Relaxed structures: Sr4IrAu

In Sr4IrAu, every Ir atom was replaced by Cu, Zn or Pt. Each began in the structure of Sr4IrAu, and the atoms and the lattice relaxed within its symmetry.

Sr4IrAu (P4/mmm), relaxed in LDA (Quantum ESPRESSO):
{"group": "P4/mmm", "cell": {"a": 5.079, "c": 7.253}, "sites": [["Au", "1d", 0.5, 0.5, 0.5], ["Ir", "1a", 0, 0, 0], ["Sr", "4i", 0, 0.5, 0.2369]]}

Sr4CuAu (P4/mmm), unstable to distortion according to a learned potential, relaxed in PBEsol (our DFT code):
{"group": "P4/mmm", "cell": {"a": 5.304, "c": 7.525}, "sites": [["Au", "1d", 0.5, 0.5, 0.5], ["Cu", "1a", 0, 0, 0], ["Sr", "4i", 0, 0.5, 0.2499]]}

Sr4CuAu (P4/mmm), unstable to distortion according to a learned potential, relaxed in LDA (Quantum ESPRESSO):
{"group": "P4/mmm", "cell": {"a": 5.202, "c": 7.369}, "sites": [["Au", "1d", 0.5, 0.5, 0.5], ["Cu", "1a", 0, 0, 0], ["Sr", "4i", 0, 0.5, 0.2493]]}

Sr4ZnAu (P4/mmm), relaxed in PBEsol (our DFT code):
{"group": "P4/mmm", "cell": {"a": 5.384, "c": 7.592}, "sites": [["Au", "1d", 0.5, 0.5, 0.5], ["Sr", "4i", 0, 0.5, 0.2525], ["Zn", "1a", 0, 0, 0]]}

Sr4ZnAu (P4/mmm), relaxed in LDA (Quantum ESPRESSO):
{"group": "P4/mmm", "cell": {"a": 5.277, "c": 7.452}, "sites": [["Au", "1d", 0.5, 0.5, 0.5], ["Sr", "4i", 0, 0.5, 0.2525], ["Zn", "1a", 0, 0, 0]]}

Sr4PtAu (P4/mmm), relaxed in PBEsol (our DFT code):
{"group": "P4/mmm", "cell": {"a": 5.227, "c": 7.419}, "sites": [["Au", "1d", 0.5, 0.5, 0.5], ["Pt", "1a", 0, 0, 0], ["Sr", "4i", 0, 0.5, 0.2425]]}

Sr4PtAu (P4/mmm), relaxed in LDA (Quantum ESPRESSO):
{"group": "P4/mmm", "cell": {"a": 5.139, "c": 7.288}, "sites": [["Au", "1d", 0.5, 0.5, 0.5], ["Pt", "1a", 0, 0, 0], ["Sr", "4i", 0, 0.5, 0.2429]]}
